Relaxed structures: KNa2SbS4

Films of KNa2SbS4 with (001) faces were cut to different thicknesses. Each has the bulk's composition, and bare surfaces. Indices refer to the conventional cell of the ordered crystal (I-42m). The in-plane lattice was held at the bulk's, and all atoms relaxed.

KNa2SbS4 (I-42m), relaxed in PBEsol (VASP):
{"group": "I-42m", "cell": {"a": 7.116, "c": 7.682}, "sites": [["K", "2b", 0, 0, 0.5], ["Na", "4c", 0, 0.5, 0], ["S", "8i", 0.1949, 0.1949, 0.8295], ["Sb", "2a", 0, 0, 0]]}

The (001) surface of KNa2SbS4 (I-42m), 3.9 Å film, relaxed in PBEsol (VASP):
8
Lattice="7.1154 0 0 0 7.1154 0 0 0 15.5942" pbc="T T F"
S 2.117 2.117 6.604
S 4.999 4.999 6.604
K 0 0 7.797
Na 3.558 0 7.797
Na 0 3.558 7.797
Sb 3.558 3.558 7.797
S 4.999 2.117 8.991
S 2.117 4.999 8.991

The (001) surface of KNa2SbS4 (I-42m), 7.8 Å film, relaxed in PBEsol (VASP):
16
Lattice="7.1154 0 0 0 7.1154 0 0 0 19.498" pbc="T T F"
S 2.136 2.136 6.554
S 4.979 4.979 6.554
Sb 3.558 3.558 7.752
K 0 0 7.874
Na 3.558 0 7.921
Na 0 3.558 7.921
S 4.949 2.166 9.089
S 2.166 4.949 9.089
S 1.392 1.392 10.409
S 5.724 5.724 10.409
Na 3.558 0 11.577
Na 0 3.558 11.577
K 3.558 3.558 11.624
Sb 0 0 11.746
S 5.694 1.421 12.944
S 1.421 5.694 12.944

The (001) surface of KNa2SbS4 (I-42m), 11.7 Å film, relaxed in PBEsol (VASP):
24
Lattice="7.1154 0 0 0 7.1154 0 0 0 23.4018" pbc="T T F"
S 2.142 2.142 6.613
S 4.973 4.973 6.613
K 0 0 7.828
Sb 3.558 3.558 7.823
Na 3.558 0 8.011
Na 0 3.558 8.011
S 4.955 2.16 9.149
S 2.16 4.955 9.149
S 1.382 1.382 10.379
S 5.734 5.734 10.379
Sb 0 0 11.701
Na 3.558 0 11.701
Na 0 3.558 11.701
K 3.558 3.558 11.701
S 5.734 1.382 13.022
S 1.382 5.734 13.022
S 2.16 2.16 14.253
S 4.955 4.955 14.253
Na 3.558 0 15.391
Na 0 3.558 15.391
K 0 0 15.574
Sb 3.558 3.558 15.579
S 4.973 2.142 16.789
S 2.142 4.973 16.789
